Relaxed structures from a DFT study of interstitial Pd in Si3N4 (P31c)

They can include metastable forms and reference structures, such as a clean host or a free molecule. Learned potentials proposed many of the starting structures, and made any amorphous part.

A periodic cell (N48PdSi36, charge -4), relaxed in HSE06:
85
Lattice="3.8763 -6.7139 5.6197 -7.7525 0 5.6197 -3.8763 -6.7139 -5.6197" pbc="T T T"
N -3.865 -6.69 -4.037
N -2.683 -8.869 -2.657
N -6.27 -6.668 -2.681
N -2.595 -4.55 -2.661
N -1.684 -11.17 -1.317
N -1.057 -6.471 -1.349
N -8.704 -6.355 -1.337
Si -5.478 -6.151 -1.252
N -5.55 -4.399 -1.304
N -5 -9.382 -1.235
Si -3.548 -8.401 -1.226
N -3.843 -6.707 -1.22
Si -2.531 -5.479 -1.197
N -1.369 -1.334 -0.359
Si -1.36 -10.039 -0.074
Si -7.978 -7.265 -0.064
Si -0.244 -7.298 -0.055
Si -6.179 -9.626 -0.014
Si -5.15 -3.288 -0.005
Si -2.194 -2.862 0.056
N -2.618 -8.833 0.167
N -6.313 -6.759 0.157
N -2.943 -4.597 0.202
Si -1.637 -0.642 1.375
N -1.119 -10.77 1.496
N -5.571 -9.031 1.501
N -8.767 -7.017 1.481
N -1.045 -7.03 1.485
N -5.079 -4.117 1.544
Si 0.354 -11.715 1.589
Si -2.569 -7.858 1.599
Si -10.323 -7.829 1.562
Si -5.528 -7.302 1.599
Si -3.639 -5.045 1.648
N -3.902 -6.764 1.654
N -1.924 -2.347 1.748
N -7.733 -4.467 2.369
N -3.848 -11.168 2.454
N -0.04 -4.493 2.518
Si -4.026 -12.874 2.727
Si -7.994 -6.123 2.746
Si -2.268 -10.556 2.775
Si -5.194 -10.155 2.755
Si -0.24 -6.189 2.796
Si 1.562 -3.868 2.815
Si -6.202 -3.795 2.8
N -6.475 -11.278 2.947
Si -1.41 -3.466 2.858
Si -9 -3.288 2.884
N -2.66 -8.865 2.991
N -6.352 -6.699 2.987
N 1.382 -6.722 2.992
N -2.667 -4.666 3.027
N -6.411 -2.127 3.029
N -5.031 -9.337 4.278
N -1.097 -6.468 4.293
N -5.565 -4.429 4.33
Si -7.698 -1.76 4.339
Si -6.397 -12.3 4.359
Si -3.545 -8.448 4.434
N -3.908 -6.755 4.433
Si -5.533 -6.168 4.427
Si -2.595 -5.638 4.435
Si 2.252 -6.389 4.525
Pd -8.031 -4.088 5.096
N -7.775 -8.972 5.217
N 0.023 -8.919 5.329
N -3.857 -2.251 5.28
Si -6.2 -9.618 5.54
Si -0.249 -7.217 5.63
Si -5.246 -3.244 5.589
N -6.451 -2.043 5.748
N -6.535 -11.293 5.754
N -2.609 -8.848 5.809
N -6.36 -6.759 5.806
N -2.695 -4.598 5.805
N 1.158 -6.32 5.967
N -5.598 -9.053 7.026
N -1.093 -6.979 7.136
N -5.057 -4.107 7.118
N -3.9 -6.74 7.184
Si -3.585 -5.04 7.241
Si -2.566 -7.863 7.265
Si -5.521 -7.359 7.26
N -3.781 -6.634 9.852

A periodic cell (N48PdSi36, charge +4), relaxed in HSE06:
85
Lattice="3.8763 -6.7139 5.6197 -7.7525 0 5.6197 -3.8763 -6.7139 -5.6197" pbc="T T T"
N -3.952 -6.773 -4.065
Pd -2.387 -6.916 -2.788
N -2.865 -8.889 -2.652
N -2.592 -4.762 -2.627
N -6.392 -6.678 -2.536
N -1.691 -11.112 -1.266
N -1.006 -6.408 -1.311
N -5.501 -4.384 -1.283
N -1.208 -2.604 -1.346
N -5.121 -9.332 -1.239
N -3.811 -6.726 -1.195
N -8.815 -6.428 -1.248
Si -5.542 -6.095 -1.145
Si -3.666 -8.505 -1.038
Si -2.519 -5.489 -0.985
Si -2.308 -2.81 -0.052
Si -1.34 -9.994 -0.004
Si -7.996 -7.261 0.028
Si -0.177 -7.312 0.017
Si -5.224 -3.257 0.016
Si -6.254 -9.601 0.064
N -2.608 -8.831 0.217
N -6.31 -6.753 0.222
N -2.615 -4.479 0.309
Si 0.255 -1.826 1.412
N -1.183 -10.823 1.532
N -5.553 -9.025 1.541
N -1.02 -6.998 1.502
N -5.021 -4.086 1.528
N -1.474 -2.246 1.511
Si 0.262 -11.692 1.551
Si -5.468 -7.305 1.641
N -8.594 -6.913 1.601
N -3.84 -6.698 1.574
Si -2.535 -7.828 1.655
Si -3.581 -4.996 1.686
Si -1.804 -0.436 1.67
N -3.878 -11.18 2.531
N -7.676 -4.408 2.535
N -0.014 -4.44 2.499
Si -4.177 -12.841 2.844
Si -2.32 -10.526 2.828
Si -5.231 -10.149 2.821
Si -0.229 -6.16 2.798
Si -7.748 -6.067 2.787
Si 1.605 -3.917 2.815
Si -6.098 -3.777 2.832
Si -9.06 -3.449 2.751
Si -1.385 -3.49 2.901
N -6.499 -11.328 3.034
N -2.652 -8.843 3.022
N -6.206 -6.667 3.046
N 1.415 -6.657 3.007
N -6.49 -2.104 2.992
N -2.662 -4.581 3.058
N -5.028 -9.323 4.34
N -1.031 -6.38 4.321
N -5.498 -4.403 4.338
Si -7.457 -1.693 4.313
Si -6.449 -12.321 4.449
Si -3.552 -8.417 4.446
Si 2.233 -6.135 4.433
N -3.837 -6.721 4.463
Si -5.437 -6.124 4.479
Si -2.562 -5.586 4.486
N -7.754 -8.971 5.284
N 0.006 -8.913 5.371
N -3.927 -2.223 5.352
Si -6.169 -9.601 5.59
Si -0.272 -7.221 5.615
Si -5.224 -3.304 5.626
N -6.623 -2.261 5.725
N -6.555 -11.293 5.826
N -2.613 -8.819 5.822
N -6.321 -6.735 5.826
N 1.385 -6.705 5.823
N -2.694 -4.572 5.858
N -5.597 -9.045 7.144
N -1.044 -6.973 7.147
Si -2.556 -7.815 7.227
N -5.046 -4.108 7.16
Si -5.511 -7.298 7.257
N -3.889 -6.724 7.274
Si -3.563 -5.027 7.279
N -3.901 -6.724 10.084

A periodic cell (N48PdSi36, charge +3, net moment 1 μB), relaxed in HSE06:
85
Lattice="3.8763 -6.7139 5.6197 -7.7525 0 5.6197 -3.8763 -6.7139 -5.6197" pbc="T T T"
N -3.977 -6.759 -4.059
Pd -2.313 -7.004 -2.796
N -2.919 -9.007 -2.646
N -2.636 -4.599 -2.587
N -6.395 -6.681 -2.549
N -1.693 -11.13 -1.269
N -0.966 -6.352 -1.299
N -5.509 -4.393 -1.285
N -1.197 -2.565 -1.332
N -5.127 -9.343 -1.237
N -3.789 -6.738 -1.226
N -8.809 -6.418 -1.244
Si -5.512 -6.112 -1.169
Si -3.655 -8.52 -1.068
Si -2.514 -5.468 -1.057
Si -1.336 -10.007 -0.007
Si -7.975 -7.252 0.027
Si -0.178 -7.292 0.004
Si -5.224 -3.268 0.014
Si -2.301 -2.821 -0.048
Si -6.254 -9.599 0.063
N -2.617 -8.853 0.209
N -6.285 -6.762 0.199
N -2.616 -4.496 0.289
Si 0.263 -1.797 1.445
N -1.182 -10.829 1.529
N -5.561 -9.021 1.547
N -1.019 -7.036 1.502
N -5.021 -4.092 1.53
N -1.474 -2.253 1.511
Si 0.288 -11.695 1.603
Si -2.542 -7.845 1.639
Si -5.468 -7.298 1.637
N -8.561 -6.884 1.59
N -3.838 -6.707 1.576
Si -3.572 -5.005 1.669
Si -1.794 -0.431 1.655
N -3.88 -11.178 2.529
N -0.045 -4.51 2.49
N -7.692 -4.368 2.537
Si -4.173 -12.84 2.845
Si -2.315 -10.531 2.82
Si -5.23 -10.145 2.824
Si -0.244 -6.205 2.801
Si -7.752 -6.027 2.796
Si 1.564 -3.966 2.813
Si -6.104 -3.767 2.833
Si -9.095 -3.41 2.771
Si -1.375 -3.503 2.895
N -6.499 -11.321 3.039
N -2.659 -8.848 3.02
N 1.415 -6.67 3.01
N -6.203 -6.636 3.036
N -6.474 -2.09 3.006
N -2.672 -4.581 3.056
N -5.031 -9.322 4.344
N -1.049 -6.407 4.325
N -5.503 -4.391 4.344
Si -7.444 -1.681 4.332
Si -3.553 -8.417 4.447
Si 2.237 -6.146 4.437
Si -6.447 -12.309 4.463
N -3.842 -6.721 4.467
Si -5.44 -6.113 4.478
Si -2.568 -5.586 4.482
N -7.758 -8.962 5.275
N 0.007 -8.924 5.376
N -3.93 -2.221 5.366
Si -6.175 -9.596 5.599
Si -0.278 -7.235 5.619
Si -5.234 -3.296 5.642
N -6.623 -2.247 5.747
N -6.558 -11.286 5.841
N -2.611 -8.82 5.825
N -6.319 -6.726 5.825
N 1.37 -6.711 5.816
N -2.695 -4.572 5.86
N -5.583 -9.019 7.133
N -1.045 -6.972 7.149
Si -2.556 -7.814 7.232
Si -5.507 -7.288 7.25
N -5.059 -4.123 7.164
N -3.884 -6.719 7.274
Si -3.566 -5.024 7.285
N -3.892 -6.715 10.078

A periodic cell (N48PdSi36, charge +2), relaxed in HSE06:
85
Lattice="3.8763 -6.7139 5.6197 -7.7525 0 5.6197 -3.8763 -6.7139 -5.6197" pbc="T T T"
N -3.874 -6.724 -3.952
N -2.663 -8.866 -2.569
N -6.341 -6.713 -2.587
N -2.617 -4.614 -2.586
N -1.672 -11.125 -1.255
N -5.038 -9.32 -1.26
N -8.798 -6.43 -1.277
N -1.007 -6.391 -1.261
N -1.112 -2.675 -1.277
Si -5.492 -6.202 -1.197
Si -2.547 -5.598 -1.156
N -5.668 -4.422 -1.199
Si -3.55 -8.437 -1.148
N -3.871 -6.724 -1.145
Si -1.347 -9.999 0.02
Si -6.173 -9.635 0.008
Si -8.037 -7.317 0.002
Si -0.22 -7.27 0.028
Si -5.083 -3.246 0.038
Si -2.253 -2.902 0.011
N -2.627 -8.84 0.241
N -2.684 -4.576 0.216
N -6.408 -6.627 0.256
Pd -7.143 -4.529 0.351
N -5.571 -9.012 1.529
N -1.034 -7.015 1.546
N -1.664 -2.329 1.541
Si 0.317 -11.741 1.649
N -1.157 -10.821 1.565
N -8.788 -7.039 1.551
N -4.928 -4.03 1.601
Si -1.62 -0.597 1.646
Si -10.323 -7.857 1.67
Si -2.556 -7.839 1.653
Si -5.503 -7.29 1.68
N -3.881 -6.715 1.656
Si -3.506 -5.026 1.676
N -7.721 -4.495 2.369
N -3.897 -11.211 2.509
N 0.019 -4.485 2.528
Si -4.117 -12.904 2.803
Si -2.34 -10.546 2.789
Si -5.244 -10.158 2.806
Si -7.976 -6.214 2.831
Si -0.217 -6.168 2.824
Si 1.589 -3.84 2.834
Si -9.116 -3.44 2.807
Si -1.321 -3.446 2.831
Si -6.107 -3.81 2.862
N -6.504 -11.326 3.035
N -2.673 -8.866 3.037
N -6.325 -6.687 3.049
N 1.427 -6.703 3.043
N -6.532 -2.154 3.046
N -2.585 -4.621 3.053
N -5.037 -9.35 4.351
Si -3.567 -8.429 4.447
N -1.02 -6.435 4.355
N -5.574 -4.417 4.378
Si -6.454 -12.312 4.457
N -3.861 -6.734 4.477
Si -5.494 -6.153 4.485
Si 2.255 -6.141 4.462
Si -2.538 -5.611 4.472
Si -7.42 -1.712 4.471
N -7.761 -8.953 5.329
N 0.067 -8.931 5.272
N -3.862 -2.258 5.317
Si -6.199 -9.6 5.627
Si -0.186 -7.25 5.62
Si -5.214 -3.292 5.657
N -6.542 -11.295 5.847
N -6.475 -2.111 5.85
N -2.655 -8.955 5.866
N -6.325 -6.759 5.854
N 1.442 -6.733 5.856
N -2.658 -4.598 5.854
N -1.03 -7.062 7.14
N -5.551 -9.039 7.155
N -5.026 -4.115 7.173
Si -2.562 -7.864 7.282
Si -5.501 -7.299 7.281
N -3.863 -6.741 7.274
Si -3.558 -5.033 7.273
N -3.874 -6.734 10.088

A periodic cell (N48PdSi36, charge +2, net moment 2 μB), relaxed in DD-RSH-CAM:
85
Lattice="3.8763 -6.7139 5.6197 -7.7525 0 5.6197 -3.8763 -6.7139 -5.6197" pbc="T T T"
N -3.875 -6.716 -3.979
N -2.624 -8.869 -2.588
N -6.324 -6.687 -2.599
N -2.603 -4.63 -2.606
N -1.695 -11.12 -1.266
N -5.019 -9.34 -1.279
N -8.789 -6.393 -1.279
N -1.031 -6.406 -1.267
N -5.557 -4.401 -1.278
N -1.168 -2.614 -1.278
Si -3.554 -8.411 -1.16
N -3.873 -6.72 -1.171
Si -5.497 -6.131 -1.182
Si -2.567 -5.588 -1.162
Si -1.36 -9.997 0.015
Si -6.194 -9.617 -0.045
Si -7.96 -7.271 -0.046
Si -0.226 -7.257 0.015
Si -5.222 -3.278 0.006
Si -2.308 -2.886 0.006
N -2.624 -8.825 0.218
N -6.329 -6.75 0.199
N -2.685 -4.572 0.213
N -1.151 -10.798 1.54
N -1.025 -7.039 1.54
N -5.048 -4.113 1.534
N -1.672 -2.317 1.534
Si 0.312 -11.725 1.646
N -5.698 -9.027 1.578
Si -10.355 -7.856 1.623
Si -2.56 -7.841 1.646
Si -5.504 -7.252 1.624
N -8.72 -7.136 1.577
N -3.88 -6.72 1.64
Si -3.567 -5.01 1.636
Si -1.636 -0.585 1.636
N -3.863 -11.201 2.498
N -7.756 -4.46 2.498
N -0.019 -4.488 2.498
Pd -7.758 -8.957 2.651
Si -4.089 -12.888 2.804
Si -2.295 -10.541 2.819
Si -5.168 -10.171 2.838
Si -0.231 -6.176 2.818
Si -7.994 -6.105 2.838
Si 1.526 -3.873 2.838
Si -6.182 -3.813 2.804
Si -9.111 -3.432 2.819
Si -1.366 -3.448 2.804
N -6.518 -11.268 3.032
N -2.71 -8.865 3.013
N -6.368 -6.723 3.032
N 1.429 -6.653 3.013
N -2.63 -4.613 3.022
N -6.558 -2.136 3.021
N -1.034 -6.421 4.341
N -5.58 -4.416 4.341
N -5.033 -9.338 4.354
N -3.884 -6.72 4.449
Si -2.562 -5.607 4.438
Si -7.453 -1.697 4.437
Si -6.45 -12.302 4.459
Si -3.558 -8.416 4.458
Si -5.508 -6.149 4.459
Si 2.242 -6.144 4.458
N -7.755 -8.954 5.26
N -0.002 -8.954 5.338
N -3.879 -2.24 5.267
Si -6.173 -9.609 5.635
Si -0.229 -7.272 5.625
Si -5.233 -3.261 5.574
N -6.555 -11.29 5.837
N -2.618 -8.822 5.832
N 1.42 -6.755 5.832
N -6.332 -6.747 5.837
N -2.682 -4.577 5.819
N -6.5 -2.107 5.818
N -5.584 -9.026 7.16
N -1.039 -7.006 7.154
Si -3.529 -5.041 7.242
N -4.971 -3.986 7.197
Si -2.557 -7.84 7.256
Si -5.512 -7.296 7.265
N -3.881 -6.713 7.26
N -3.878 -6.71 10.068

A periodic cell (N48PdSi36, charge +1, net moment 1 μB), relaxed in DD-RSH-CAM:
85
Lattice="3.8763 -6.7139 5.6197 -7.7525 0 5.6197 -3.8763 -6.7139 -5.6197" pbc="T T T"
N -3.866 -6.725 -3.963
N -2.674 -8.872 -2.583
N -6.32 -6.697 -2.591
N -2.613 -4.62 -2.586
N -1.672 -11.124 -1.258
N -5.032 -9.336 -1.256
N -8.781 -6.434 -1.259
N -1.013 -6.413 -1.257
N -1.137 -2.645 -1.261
Si -3.551 -8.434 -1.155
N -3.864 -6.729 -1.155
Si -5.485 -6.173 -1.179
Si -2.548 -5.604 -1.155
N -5.582 -4.411 -1.244
Si -1.341 -9.998 0.017
Si -6.169 -9.626 0.02
Si -7.99 -7.322 0.015
Si -0.217 -7.275 0.027
Si -5.155 -3.258 0.027
Si -2.276 -2.9 0.024
N -2.613 -8.833 0.226
N -6.345 -6.73 0.229
N -2.677 -4.581 0.219
Pd -7.425 -4.529 0.269
N -5.557 -9.036 1.549
N -1.153 -10.819 1.551
Si -2.551 -7.842 1.647
N -8.773 -7.047 1.556
N -1.023 -7.022 1.55
N -4.988 -4.074 1.572
N -1.666 -2.328 1.551
Si -1.617 -0.594 1.646
Si 0.317 -11.74 1.652
Si -10.312 -7.856 1.659
Si -5.495 -7.305 1.662
N -3.872 -6.721 1.652
Si -3.533 -5.025 1.662
N -3.87 -11.204 2.537
N -7.745 -4.491 2.476
N 0.013 -4.488 2.533
Si -4.092 -12.893 2.824
Si -2.303 -10.546 2.812
Si -5.219 -10.166 2.825
Si -7.972 -6.197 2.838
Si -0.215 -6.169 2.83
Si -6.148 -3.824 2.845
Si 1.582 -3.844 2.832
Si -1.328 -3.45 2.833
Si -9.109 -3.443 2.834
N -6.487 -11.333 3.032
N -2.676 -8.866 3.027
N -6.32 -6.686 3.034
N 1.433 -6.69 3.034
N -2.595 -4.622 3.039
N -6.548 -2.152 3.03
N -5.019 -9.352 4.373
N -1.017 -6.428 4.36
N -5.569 -4.413 4.367
Si -6.443 -12.319 4.456
Si -3.546 -8.409 4.451
N -3.866 -6.719 4.462
Si -5.496 -6.147 4.468
Si 2.255 -6.143 4.461
Si -2.541 -5.604 4.466
Si -7.426 -1.712 4.463
N -7.752 -8.957 5.335
N 0.042 -8.948 5.322
N -3.864 -2.271 5.333
Si -6.194 -9.6 5.64
Si -0.203 -7.268 5.635
Si -5.216 -3.295 5.649
N -6.551 -11.295 5.841
N -2.599 -8.832 5.837
N -6.318 -6.769 5.841
N 1.439 -6.753 5.845
N -2.664 -4.592 5.849
N -6.475 -2.111 5.84
N -5.556 -9.039 7.171
N -1.013 -7.032 7.166
N -5.029 -4.113 7.172
Si -2.545 -7.839 7.275
Si -5.496 -7.298 7.276
N -3.864 -6.728 7.275
Si -3.555 -5.027 7.272
N -3.871 -6.729 10.084

A periodic cell (N48PdSi36), relaxed in DD-RSH-CAM:
85
Lattice="3.8763 -6.7139 5.6197 -7.7525 0 5.6197 -3.8763 -6.7139 -5.6197" pbc="T T T"
N -3.889 -6.712 -3.99
N -2.738 -8.852 -2.623
N -6.337 -6.675 -2.607
N -2.63 -4.61 -2.609
N -1.71 -11.13 -1.265
N -5.047 -9.332 -1.275
N -8.781 -6.42 -1.278
N -1.033 -6.389 -1.262
N -5.567 -4.397 -1.278
N -1.166 -2.625 -1.279
Si -3.58 -8.41 -1.174
N -3.886 -6.71 -1.173
Si -5.515 -6.131 -1.18
Si -2.571 -5.584 -1.175
Si -1.362 -9.997 0.003
Si -6.186 -9.606 -0.001
Si -7.98 -7.27 0
Si -0.225 -7.256 0.005
Si -5.222 -3.276 0.001
Si -2.308 -2.884 0.001
N -2.618 -8.813 0.197
N -6.332 -6.753 0.2
N -2.691 -4.567 0.205
N -1.173 -10.81 1.531
N -5.532 -9.025 1.517
N -8.803 -6.991 1.521
N -1.025 -7.014 1.533
N -5.04 -4.1 1.53
N -1.688 -2.317 1.532
Si 0.302 -11.728 1.631
Si -10.33 -7.832 1.623
Si -2.556 -7.833 1.633
Si -5.496 -7.282 1.624
N -3.868 -6.711 1.63
Si -3.562 -5.01 1.636
Si -1.64 -0.582 1.636
N -3.881 -11.184 2.513
N -7.758 -4.481 2.514
N 0.006 -4.479 2.514
Si -4.11 -12.866 2.808
Si -2.313 -10.542 2.813
Si -5.239 -10.152 2.816
Si -7.976 -6.172 2.82
Si -0.222 -6.159 2.813
Si -6.185 -3.841 2.809
Si 1.577 -3.82 2.817
Si -9.103 -3.45 2.813
Si -1.336 -3.441 2.81
N -6.473 -11.377 2.998
Pd -7.751 -8.96 3.018
N -2.68 -8.854 3.012
N 1.423 -6.686 3.012
N -6.3 -6.634 2.997
N -2.613 -4.608 3.011
N -6.563 -2.153 3.013
N -1.025 -6.416 4.342
N -5.559 -4.394 4.345
Si -6.436 -12.325 4.447
N -5.018 -9.345 4.355
Si -3.553 -8.414 4.445
N -3.87 -6.713 4.446
Si 2.24 -6.151 4.446
Si -5.495 -6.126 4.446
Si -2.552 -5.593 4.437
Si -7.445 -1.711 4.439
N -7.755 -8.954 5.342
N -0.002 -8.956 5.319
N -3.877 -2.239 5.323
Si -6.172 -9.608 5.625
Si -0.23 -7.276 5.622
Si -5.225 -3.273 5.621
N -6.57 -11.288 5.816
N -2.613 -8.82 5.824
N -6.324 -6.759 5.817
N 1.418 -6.763 5.825
N -2.683 -4.578 5.819
N -6.5 -2.108 5.82
N -5.051 -4.13 7.139
N -5.564 -9.038 7.154
N -1.032 -7.02 7.152
N -3.878 -6.729 7.25
Si -3.56 -5.033 7.243
Si -2.559 -7.845 7.256
Si -5.507 -7.303 7.252
N -3.881 -6.724 10.066

A periodic cell (N48PdSi36, charge -1, net moment 1 μB), relaxed in DD-RSH-CAM:
85
Lattice="3.8763 -6.7139 5.6197 -7.7525 0 5.6197 -3.8763 -6.7139 -5.6197" pbc="T T T"
N -3.906 -6.707 -3.992
N -2.785 -8.832 -2.634
N -6.351 -6.657 -2.614
N -2.638 -4.608 -2.607
N -1.7 -11.13 -1.25
N -5.055 -9.324 -1.282
N -8.785 -6.433 -1.282
N -1.037 -6.396 -1.252
N -5.581 -4.394 -1.28
N -1.162 -2.638 -1.279
Si -3.593 -8.4 -1.172
N -3.896 -6.698 -1.169
Si -5.527 -6.126 -1.181
Si -2.571 -5.585 -1.176
Si -1.36 -9.998 0.021
Si -6.178 -9.595 0.005
Si -7.987 -7.268 0.005
Si -0.228 -7.256 0.021
Si -5.219 -3.279 -0.003
Si -2.309 -2.883 -0.004
N -2.609 -8.8 0.188
N -6.338 -6.745 0.202
N -2.691 -4.561 0.2
N -1.195 -10.83 1.543
N -5.425 -9.01 1.462
N -1.03 -6.983 1.543
N -8.868 -6.911 1.464
N -5.033 -4.095 1.527
N -1.696 -2.313 1.527
Si 0.296 -11.728 1.631
Si -10.339 -7.82 1.614
Si -2.554 -7.825 1.631
Si -5.479 -7.283 1.613
N -3.856 -6.696 1.628
Si -3.553 -5.001 1.637
Si -1.65 -0.578 1.638
N -3.922 -11.164 2.536
N -7.758 -4.527 2.534
N 0.043 -4.456 2.536
Si -4.132 -12.849 2.805
Si -2.344 -10.54 2.812
Si -5.316 -10.115 2.818
Si -7.97 -6.255 2.818
Si -0.205 -6.134 2.813
Si -6.194 -3.866 2.805
Si 1.648 -3.775 2.818
Si -9.088 -3.473 2.812
Si -1.311 -3.431 2.805
N -6.469 -11.43 2.984
Pd -7.756 -8.956 3.045
N -2.672 -8.844 3.013
N 1.428 -6.697 3.012
N -6.258 -6.607 2.986
N -2.592 -4.605 3.006
N -6.569 -2.171 3.007
N -1.017 -6.403 4.34
N -5.549 -4.393 4.336
Si -6.44 -12.342 4.447
N -5.022 -9.336 4.369
Si -3.553 -8.415 4.444
Si -5.479 -6.122 4.448
Si 2.24 -6.15 4.443
Si -2.543 -5.583 4.439
Si -7.442 -1.726 4.44
N -3.854 -6.71 4.451
N -0.003 -8.954 5.311
N -3.879 -2.241 5.335
N -7.755 -8.954 5.461
Si -6.172 -9.609 5.639
Si -0.23 -7.273 5.615
Si -5.222 -3.287 5.625
N -6.585 -11.289 5.807
N -2.605 -8.822 5.82
N -6.319 -6.774 5.807
N 1.415 -6.766 5.82
N -2.674 -4.571 5.822
N -6.499 -2.119 5.823
N -1.03 -7.027 7.146
N -5.093 -4.232 7.081
N -5.536 -9.049 7.161
Si -5.502 -7.309 7.25
N -3.873 -6.747 7.247
Si -3.57 -5.047 7.232
Si -2.556 -7.856 7.257
N -3.886 -6.742 10.07

A periodic cell (N48PdSi36, charge -2), relaxed in DD-RSH-CAM:
85
Lattice="3.8763 -6.7139 5.6197 -7.7525 0 5.6197 -3.8763 -6.7139 -5.6197" pbc="T T T"
N -3.896 -6.713 -3.984
N -2.721 -8.874 -2.627
N -6.391 -6.623 -2.626
N -2.618 -4.612 -2.626
N -1.786 -11.135 -1.263
N -5.062 -9.316 -1.294
N -1.027 -6.399 -1.282
N -5.555 -4.386 -1.29
N -1.162 -2.63 -1.296
Si -3.59 -8.413 -1.182
N -3.893 -6.705 -1.188
N -8.717 -6.516 -1.168
Si -5.549 -6.129 -1.212
Si -2.572 -5.588 -1.189
Si -1.37 -9.998 -0.013
Si -0.226 -7.255 0.001
Si -5.224 -3.257 -0.022
Si -2.306 -2.873 -0.014
Si -6.149 -9.618 0.051
Si -7.929 -7.333 0.063
N -2.596 -8.788 0.173
N -6.309 -6.742 0.209
N -2.674 -4.561 0.192
N -5.287 -8.971 1.41
N -1.149 -10.796 1.519
N -1.028 -7.003 1.519
N -5.033 -4.076 1.506
N -1.71 -2.305 1.527
Si 0.309 -11.728 1.611
Si -10.335 -7.845 1.622
Si -2.559 -7.826 1.623
Si -5.441 -7.288 1.599
N -8.788 -7.038 1.563
N -3.838 -6.668 1.63
Si -3.553 -4.983 1.631
Si -1.682 -0.553 1.655
N -3.852 -11.111 2.488
N -7.755 -4.479 2.49
N -0.059 -4.481 2.526
Si -4.308 -12.752 2.815
Si -2.309 -10.52 2.798
Si -5.359 -10.159 2.785
Si -7.965 -6.165 2.805
Si -0.236 -6.163 2.812
Si 1.531 -3.864 2.764
Si -6.186 -3.81 2.775
Si -9.103 -3.434 2.781
Si -1.377 -3.428 2.816
N -6.013 -11.874 2.916
N -2.614 -8.817 3.016
N -6.308 -6.678 2.981
N 1.412 -6.684 2.999
N -2.643 -4.59 3.026
N -6.582 -2.133 2.986
Pd -7.592 -9.537 3.075
N -1.037 -6.421 4.334
N -5.564 -4.394 4.284
N -4.977 -9.352 4.356
Si -3.542 -8.414 4.426
N -3.872 -6.711 4.433
Si -5.496 -6.131 4.422
Si 2.235 -6.149 4.434
Si -7.446 -1.704 4.426
Si -6.355 -12.423 4.491
Si -2.563 -5.58 4.467
N 0.007 -8.96 5.274
N -7.766 -8.946 5.339
N -3.869 -2.296 5.407
Si -6.166 -9.608 5.573
Si -0.23 -7.282 5.614
Si -5.259 -3.32 5.619
N -6.56 -11.3 5.794
N -2.608 -8.8 5.816
N -6.331 -6.767 5.783
N 1.42 -6.775 5.803
N -2.651 -4.579 5.838
N -6.502 -2.1 5.802
N -5.282 -4.297 7.01
N -5.571 -9.022 7.13
N -1.003 -7.078 7.126
Si -2.578 -7.782 7.235
Si -5.482 -7.258 7.226
N -3.885 -6.659 7.26
Si -3.517 -4.823 7.393
N -3.888 -6.729 10.091

A periodic cell (N48PdSi36, charge -3, net moment 1 μB), relaxed in DD-RSH-CAM:
85
Lattice="3.8763 -6.7139 5.6197 -7.7525 0 5.6197 -3.8763 -6.7139 -5.6197" pbc="T T T"
N -3.892 -6.714 -3.985
N -2.72 -8.863 -2.623
N -6.382 -6.617 -2.639
N -2.614 -4.62 -2.63
N -5.06 -9.321 -1.283
N -1.023 -6.398 -1.281
N -5.548 -4.386 -1.294
N -1.153 -2.644 -1.303
N -1.882 -11.113 -1.196
Si -3.591 -8.414 -1.177
N -3.892 -6.703 -1.188
N -8.709 -6.512 -1.17
Si -5.548 -6.129 -1.221
Si -2.57 -5.59 -1.19
Si -1.396 -9.993 0.011
Si -0.229 -7.255 0.008
Si -5.211 -3.258 -0.03
Si -2.296 -2.87 -0.016
Si -6.159 -9.642 0.065
Si -7.925 -7.331 0.055
N -2.599 -8.762 0.188
N -6.307 -6.733 0.205
N -2.669 -4.559 0.191
N -5.292 -8.964 1.405
N -1.143 -10.792 1.536
N -1.031 -6.983 1.524
N -5.023 -4.074 1.499
N -1.701 -2.306 1.527
Si 0.31 -11.731 1.605
Si -10.331 -7.848 1.617
Si -2.558 -7.809 1.635
Si -5.439 -7.287 1.592
N -8.784 -7.037 1.558
N -3.839 -6.658 1.634
Si -3.543 -4.977 1.639
Si -1.677 -0.548 1.635
N -3.846 -11.097 2.477
N -7.752 -4.488 2.481
N -0.039 -4.471 2.534
Si -4.316 -12.735 2.806
Si -2.309 -10.514 2.801
Si -5.391 -10.169 2.772
Si -7.959 -6.176 2.803
Si -0.23 -6.146 2.818
Si 1.582 -3.86 2.774
Si -6.182 -3.818 2.764
Si -9.1 -3.443 2.774
Si -1.36 -3.43 2.822
N -5.981 -11.897 2.91
N -2.608 -8.808 3.022
N -6.299 -6.668 2.974
N 1.408 -6.693 2.987
N -2.632 -4.591 3.034
N -6.57 -2.146 2.98
Pd -7.646 -9.478 3.112
N -1.034 -6.411 4.341
N -5.554 -4.397 4.265
N -4.985 -9.352 4.352
Si -3.546 -8.416 4.429
N -3.868 -6.711 4.429
Si -5.489 -6.131 4.422
Si 2.276 -6.113 4.385
Si -7.437 -1.714 4.419
Si -6.362 -12.431 4.468
Si -2.564 -5.568 4.503
N 0.017 -8.958 5.264
N -7.783 -8.947 5.376
N -3.863 -2.29 5.394
Si -6.181 -9.617 5.561
Si -0.207 -7.273 5.606
Si -5.253 -3.313 5.598
N -6.57 -11.308 5.781
N -2.599 -8.817 5.807
N -6.332 -6.781 5.774
N 1.448 -6.783 5.773
N -6.494 -2.094 5.792
N -2.686 -4.585 5.88
N -5.323 -4.285 6.96
N -5.588 -9.044 7.126
N -0.989 -7.086 7.118
Si -2.571 -7.791 7.225
Si -5.483 -7.281 7.219
N -3.889 -6.72 7.231
Si -3.628 -4.85 7.536
N -3.874 -6.752 10.102
